VMn3Ga2C2 (P3m1)

The starting structure is a calculated one from the Open Quantum Materials Database.

Method
r2SCAN: meta-GGA DFT (our DFT code), gave the structure
HSE06: hybrid DFT (our DFT code), relaxed for itself
PBEsol: plane-wave DFT (our DFT code), relaxed for itself
PET-OMat-S: machine-learned potential, relaxed for itself

Computing times, on virtual CPUs of a shared AMD EPYC server
Method | k-points | One run
r2SCAN (our DFT code) | 15×15×3 | 2.7 min on 1 CPU
PBEsol (our DFT code) | 15×15×3 | 1.8 min on 1 CPU
OFR2 (VASP) | 15×15×3 | not given
r2SCAN (our DFT code, second run) | 15×15×3 | 2.2 min on 1 CPU
HSE06 (our DFT code) | 12×12×3 | 82 s on 12 CPUs
PET-OMat-S | n/a | under 1 s on 1 CPU
PBEsol+DMFT (w2dynamics) | 16×16×4 | not given
One run is the wall time to compute the 8-atom cell from scratch, at fixed geometry with those k-points, plus any analysis of its bands, orbitals and charges, which differs between methods. DMFT's k-points and times are for primitive cells, which can have fewer atoms, and one run covers its bands and all the iterations of its loop.

r2SCAN tends to overstate a metal's moments. The formation energy's elemental references include diamond-cubic C and antiferromagnetic fcc Mn. HSE06 tends to make a metal's bands too wide and its moments too large, so a GGA is often nearer to measurement. The density of states is a broadened average over interpolated bands, and can be 20% or more from the value at the Fermi level itself. The spins were started parallel, and another order may lie lower.

Properties
Property | r2SCAN | HSE06 | PBEsol | PET-OMat-S
Formation energy (eV/atom) | −0.303 | −0.074 | −0.304 | −0.277
Spin moment per atom (μB) | 0.97 | 1.12 | 0.60 | n/a
Volume per atom (Å³) | 11.51 | 12.00 | 10.90 | 11.36
Bulk modulus (GPa) | n/a | n/a | 193 | 159
Density of states at E_F (states/eV per atom) | 0.35 | 0.25 | 0.58 | n/a
Shear modulus (GPa) | n/a | n/a | 111 | 97
Debye temperature from elasticity (K) | n/a | n/a | 585 | 550
Highest phonon at Γ (cm⁻¹) | 636 | n/a | 711 | 683

It has no band gap in r2SCAN, and the states at the Fermi level are mainly Mn d and V d. It has none in HSE06 either. Dynamical mean-field theory (PBEsol+DMFT in w2dynamics; U = 6 eV and J = 0.76 eV on Mn d; U = 4.9 eV and J = 0.64 eV on V d) describes the paramagnet at 600 K. Such results depend on U and J. The paramagnet is a bad metal, in which d electrons of Mn scatter too strongly to form quasiparticles, so it has no mass enhancement. It has unscreened d moments of up to 1.8 μB.

Stability
At 0 K, r2SCAN finds no imaginary vibration at the zone centre.

Structure
The crystal is trigonal (P3m1). Its primitive cell in extended XYZ format, in Å:
8
Lattice="2.908 0 0 -1.454 2.5184 0 0 0 12.5768" pbc="T T T"
C 1.454 0.839 5.25
C 1.454 0.839 11.507
V 0 0 0.021
Mn 0 0 4.188
Mn 0 1.679 6.321
Mn 0 1.679 10.418
Ga 0 0 8.372
Ga 0 1.679 2.11